Crystal record: Ca2Pd2Sn3Pb (Cm)

This crystal was derived from CaPdSn2 (Cmcm) by replacing 25% of the Sn by Ge in an ordered pattern, then replacing Ge by Pb.

Structure relaxed by r2SCAN in the program VASP. Relaxed separately: PBEsol (VASP) and the machine-learned potential PET-OMat-S.

Computing times, on virtual CPUs of a shared Intel Xeon server
Method | k-points | One run
r2SCAN (VASP) | 10×10×6 | not given
r2SCAN (GPAW) | 10×10×6 | 21 min on 8 CPUs
PBEsol (VASP) | 10×10×6 | not given
v2-sregTM (VASP) | 10×10×6 | not given
PET-OMat-S | n/a | under 1 s on 1 CPU
One run is the wall time to compute the 8-atom cell from scratch, at fixed geometry with those k-points, plus any analysis of its bands, orbitals and charges, which differs between methods.

The density of states is a broadened average over interpolated bands, and can be 20% or more from the value at the Fermi level itself.

The crystal is monoclinic (Cm). Its primitive cell in extended XYZ format, in Å:
8
Lattice="2.2402 -5.6371 0.0114 2.2402 5.6371 -0.0114 0 -0.0173 7.544" pbc="T T T"
Ca 2.24 -4.84 1.904
Ca 2.24 4.834 5.59
Pd 2.24 3.302 1.973
Pd 2.24 -3.418 5.618
Pb 2.24 -1.519 0.33
Sn 2.24 1.672 7.191
Sn 2.24 1.539 4.127
Sn 2.24 -1.639 3.442

Property | Method and value
Formation energy (eV/atom) | r2SCAN gives −0.654, PBEsol gives −0.670, PET-OMat-S gives −0.626
Volume per atom (Å³) | r2SCAN gives 23.82, PBEsol gives 23.15, PET-OMat-S gives 24.41
Bulk modulus (GPa) | PET-OMat-S gives 52
Density of states at E_F (states/eV per atom) | r2SCAN gives 0.34, PBEsol gives 0.37

It has no band gap in r2SCAN.

At 0 K, PET-OMat-S finds no imaginary vibration in a supercell of 64 atoms.